Relaxed structures: YInAl2N4

One point defect at a time was put into YInAl2N4: N vacancy; Al vacancy (site 1 of 2); O interstitial. The perfect cell has 40 atoms. Its lattice was held, and the atoms relaxed.

YInAl2N4 (I-4), relaxed in HSE06:
{"group": "I-4", "cell": {"a": 4.832, "c": 9.028}, "sites": [["Al", "2a", 0, 0, 0], ["Al", "2d", 0, 0.5, 0.75], ["In", "2c", 0, 0.5, 0.25], ["N", "8g", 0.1962, 0.7556, 0.8725], ["Y", "2b", 0, 0, 0.5]]}

A neutral N vacancy in YInAl2N4 (I-4), 40-atom cell, spin-polarized, relaxed in HSE06:
39
Lattice="2.4158 7.2474 4.514 -7.2474 2.4158 4.514 -2.4158 -7.2474 4.514" pbc="T T T"
N -0.941 -1.188 1.158
In -2.407 -0.029 2.293
Al -0.035 2.384 2.262
N -1.216 -3.362 3.358
N -3.617 -1.482 3.378
N -1.249 1.431 3.379
Y -4.894 0.05 4.353
Al -2.416 -2.429 4.513
Al -2.409 2.415 4.515
Y 0.012 4.817 4.499
N -3.38 -3.626 5.642
N -6.268 -1.196 5.61
N -3.407 1.211 5.614
N -1.49 -1.248 5.65
N -6.324 3.573 5.658
N -1.454 3.58 5.678
In -4.789 -2.345 6.735
Al -2.438 -0.011 6.734
Al -7.223 -0.003 6.769
In -4.852 2.381 6.754
In 0.025 2.428 6.776
Al -2.422 4.812 6.769
N -1.163 0.929 7.836
N -5.939 -3.796 7.883
N -3.632 -0.913 7.907
N -6.014 0.942 7.9
N -3.659 3.848 7.865
N -6.073 5.701 7.881
Al -0.049 0.014 9.039
Y -2.424 2.387 9.01
Al -4.828 4.835 9
Y -7.252 -2.404 9.066
Al -4.844 -0.003 9.067
Y -7.236 2.402 9.066
N -5.782 -1.184 10.205
N -3.898 1.185 10.25
N -5.751 3.661 10.2
Al -4.721 2.539 11.286
In -7.26 0.05 11.402

A neutral N vacancy in YInAl2N4 (I-4), 40-atom cell, spin-polarized, relaxed in PBEsol:
39
Lattice="2.4147 7.2441 4.5194 -7.2441 2.4147 4.5194 -2.4147 -7.2441 4.5194" pbc="T T T"
In -2.402 -0.031 2.292
Al -0.034 2.383 2.262
N -1.206 -3.364 3.367
N -3.615 -1.481 3.389
N -1.245 1.432 3.385
Y -4.884 0.054 4.348
Al -2.412 -2.43 4.52
Al -2.411 2.413 4.521
Y 0.008 4.811 4.502
N -3.381 -3.629 5.644
N -6.256 -1.188 5.603
N -3.41 1.2 5.614
N -1.485 -1.243 5.655
N -6.318 3.57 5.659
N -1.454 3.582 5.682
N 1.471 6.046 5.671
In -4.791 -2.346 6.744
Al -2.438 -0.012 6.742
Al -7.216 -0.006 6.774
In -4.85 2.375 6.761
In 0.026 2.428 6.787
Al -2.42 4.808 6.782
N -1.167 0.93 7.846
N -5.954 -3.793 7.906
N -3.628 -0.913 7.923
N -6.016 0.94 7.914
N -3.653 3.839 7.877
N -6.066 5.706 7.887
Al -0.045 0.006 9.041
Y -2.423 2.38 9.022
Al -4.822 4.833 9.008
Y -7.248 -2.396 9.09
Al -4.842 -0.001 9.082
Y -7.234 2.404 9.073
N -5.782 -1.176 10.233
N -5.754 3.659 10.204
N -3.895 1.187 10.263
Al -4.73 2.536 11.302
In -7.253 0.072 11.424

A neutral N vacancy in YInAl2N4 (I-4), 40-atom cell, spin-polarized, relaxed in r2SCAN:
39
Lattice="2.4221 7.2664 4.5088 -7.2664 2.4221 4.5088 -2.4221 -7.2664 4.5088" pbc="T T T"
N -0.938 -1.195 1.158
In -2.411 -0.03 2.291
Al -0.035 2.39 2.259
N -1.216 -3.366 3.356
N -3.627 -1.493 3.375
N -1.251 1.443 3.376
Y -4.908 0.055 4.336
Al -2.423 -2.437 4.508
Al -2.415 2.422 4.511
Y 0.012 4.828 4.493
N -3.382 -3.638 5.633
N -6.289 -1.196 5.598
N -1.505 -1.249 5.64
N -3.413 1.213 5.604
N -6.349 3.579 5.65
N -1.464 3.589 5.672
In -4.802 -2.349 6.725
Al -2.448 -0.011 6.723
In -4.866 2.385 6.747
Al -7.241 -0.005 6.762
In 0.027 2.434 6.769
Al -2.428 4.823 6.761
N -1.168 0.923 7.824
N -5.955 -3.809 7.878
N -3.64 -0.908 7.901
N -6.031 0.936 7.895
N -3.667 3.864 7.856
N -6.086 5.71 7.869
Al -0.054 0.011 9.028
Y -2.43 2.391 8.998
Al -4.84 4.848 8.989
Y -7.271 -2.408 9.063
Al -4.856 -0.003 9.059
Y -7.255 2.408 9.058
N -5.789 -1.186 10.198
N -3.914 1.188 10.241
N -5.758 3.672 10.187
Al -4.731 2.548 11.273
In -7.278 0.065 11.395

A neutral Al vacancy (site 1 of 2) in YInAl2N4 (I-4), 40-atom cell, spin-polarized, relaxed in HSE06:
{"group": "I-4", "cell": {"a": 10.804, "c": 9.028}, "sites": [["Al", "2c", 0, 0.5, 0.25], ["Al", "8g", 0.1006, 0.2954, 0.9996], ["Al", "8g", 0.1071, 0.7935, 0.7519], ["In", "2a", 0, 0, 0], ["In", "8g", 0.1029, 0.3121, 0.4897], ["N", "8g", 0.0269, 0.171, 0.6281], ["N", "8g", 0.0385, 0.6726, 0.8783], ["N", "8g", 0.0631, 0.625, 0.3765], ["N", "8g", 0.0731, 0.1564, 0.1256], ["N", "8g", 0.2376, 0.7386, 0.6276], ["Y", "2d", 0, 0.5, 0.75], ["Y", "8g", 0.0938, 0.8069, 0.2648]]}

A neutral Al vacancy (site 1 of 2) in YInAl2N4 (I-4), 40-atom cell, spin-polarized, relaxed in PBEsol:
{"group": "I-4", "cell": {"a": 10.799, "c": 9.039}, "sites": [["Al", "2c", 0, 0.5, 0.25], ["Al", "8g", 0.1001, 0.2935, 0.0001], ["Al", "8g", 0.1076, 0.7936, 0.749], ["In", "2a", 0, 0, 0], ["In", "8g", 0.1036, 0.314, 0.489], ["N", "8g", 0.0243, 0.1712, 0.6216], ["N", "8g", 0.0375, 0.6734, 0.8766], ["N", "8g", 0.0642, 0.6244, 0.3766], ["N", "8g", 0.0716, 0.1561, 0.1287], ["N", "8g", 0.2371, 0.259, 0.8712], ["Y", "2d", 0, 0.5, 0.75], ["Y", "8g", 0.0936, 0.8099, 0.2718]]}

A neutral Al vacancy (site 1 of 2) in YInAl2N4 (I-4), 40-atom cell, spin-polarized, relaxed in r2SCAN:
{"group": "I-4", "cell": {"a": 10.832, "c": 9.018}, "sites": [["Al", "2c", 0, 0.5, 0.25], ["Al", "8g", 0.1001, 0.2944, 0.9998], ["Al", "8g", 0.1075, 0.7935, 0.7503], ["In", "2a", 0, 0, 0], ["In", "8g", 0.1035, 0.3134, 0.4888], ["N", "8g", 0.0249, 0.1714, 0.6244], ["N", "8g", 0.038, 0.6738, 0.8773], ["N", "8g", 0.064, 0.6238, 0.3768], ["N", "8g", 0.0729, 0.1565, 0.1273], ["N", "8g", 0.2373, 0.2612, 0.8718], ["Y", "2d", 0, 0.5, 0.75], ["Y", "8g", 0.0936, 0.8085, 0.2692]]}

A neutral O interstitial in YInAl2N4 (I-4), 40-atom cell, relaxed in HSE06:
41
Lattice="2.4158 7.2474 4.514 -7.2474 2.4158 4.514 -2.4158 -7.2474 4.514" pbc="T T T"
In -2.442 -0.005 2.28
Al 0.069 2.48 2.263
N -1.225 -3.285 3.312
N -1.222 1.503 3.287
N -3.606 -1.454 3.392
Al -2.39 2.456 4.445
Al -2.404 -7.191 4.522
Al -2.359 -2.36 4.503
Y -4.831 0.036 4.538
Y -0.105 4.919 4.535
N -1.364 -1.146 5.576
N -3.319 1.299 5.584
N 1.439 6.12 5.633
N -3.261 -3.52 5.681
N -6.291 -1.208 5.678
N -1.508 3.614 5.692
N -6.26 3.661 5.651
N -3.71 5.761 6.078
In -4.785 -2.363 6.725
Al -7.244 0.059 6.716
Al -2.312 0.101 6.667
In -4.73 2.532 6.7
In -0.019 2.471 6.758
Al -2.423 4.71 6.951
N -3.524 -0.861 7.672
N -5.952 1.047 7.717
N -5.956 -3.9 7.752
N -1.162 1.018 7.883
N -3.644 8.754 7.905
N -6.05 5.826 7.998
N -3.618 3.785 8.082
Al -4.669 0.171 8.718
Y -7.241 -2.412 8.87
Y -7.166 2.477 8.921
Al -4.834 4.848 9.098
Y -2.337 2.387 9.204
O -5.379 -1.305 9.358
N -3.943 1.124 10.153
N -5.807 3.674 10.219
Al -4.847 2.404 11.256
In -7.349 0.09 11.382

A neutral O interstitial in YInAl2N4 (I-4), 40-atom cell, relaxed in PBEsol:
41
Lattice="2.4147 7.2441 4.5194 -7.2441 2.4147 4.5194 -2.4147 -7.2441 4.5194" pbc="T T T"
In -2.442 -0.006 2.282
Al 0.073 2.482 2.264
N -1.22 -3.286 3.32
N -1.217 1.502 3.289
N -3.607 -1.451 3.399
Al -2.388 2.456 4.447
Al -2.405 -7.185 4.53
Al -2.356 -2.356 4.508
Y -4.831 0.035 4.539
Y -0.111 4.918 4.541
N -1.36 -1.136 5.576
N -3.323 1.294 5.584
N 1.433 6.113 5.635
N -3.258 -3.518 5.685
N -6.287 -1.204 5.68
N -1.505 3.611 5.699
N -6.253 3.666 5.653
N -3.716 5.749 6.089
In -4.783 -2.361 6.731
Al -7.243 0.059 6.722
Al -2.31 0.106 6.672
In -4.728 2.531 6.704
In -0.02 2.469 6.771
Al -2.418 4.701 6.964
N -3.519 -0.864 7.681
N -5.956 1.047 7.728
N -5.955 -3.896 7.76
N -1.171 1.021 7.899
N -3.641 8.753 7.921
N -6.05 5.829 8.011
N -3.615 3.775 8.1
Al -4.665 0.175 8.728
Y -7.233 -2.411 8.877
Y -7.162 2.479 8.928
Al -4.834 4.846 9.107
Y -2.336 2.384 9.225
O -5.349 -1.327 9.375
N -3.945 1.125 10.169
N -5.81 3.67 10.229
Al -4.848 2.403 11.27
In -7.346 0.097 11.395

A neutral O interstitial in YInAl2N4 (I-4), 40-atom cell, relaxed in r2SCAN:
41
Lattice="2.4221 7.2664 4.5088 -7.2664 2.4221 4.5088 -2.4221 -7.2664 4.5088" pbc="T T T"
In -2.451 -0.006 2.279
Al 0.073 2.49 2.26
N -1.228 -3.286 3.309
N -1.224 1.515 3.278
N -3.618 -1.466 3.389
Al -2.396 2.462 4.435
Al -2.411 -7.207 4.519
Al -2.364 -2.364 4.497
Y -4.846 0.034 4.534
Y -0.108 4.934 4.531
N -1.373 -1.141 5.564
N -3.321 1.3 5.572
N -6.28 3.674 5.645
N 1.449 6.136 5.627
N -3.259 -3.526 5.677
N -6.316 -1.213 5.674
N -1.52 3.621 5.685
N -3.726 5.769 6.08
In -4.796 -2.367 6.72
Al -7.264 0.059 6.708
Al -2.316 0.106 6.657
In -4.739 2.539 6.689
In -0.022 2.477 6.751
Al -2.429 4.719 6.943
N -5.973 -3.919 7.738
N -3.53 -0.853 7.66
N -5.966 1.041 7.705
N -1.168 1.017 7.878
N -6.064 5.836 7.991
N -3.625 3.798 8.079
Al -4.682 0.17 8.708
Y -7.26 -2.419 8.852
Y -7.182 2.485 8.904
Al -4.847 4.859 9.089
Y -2.343 2.393 9.207
O -5.371 -1.324 9.339
N -3.967 1.125 10.144
N -5.818 3.682 10.209
Al -4.864 2.407 11.243
In -7.371 0.097 11.369
N -6.077 1.519 12.41
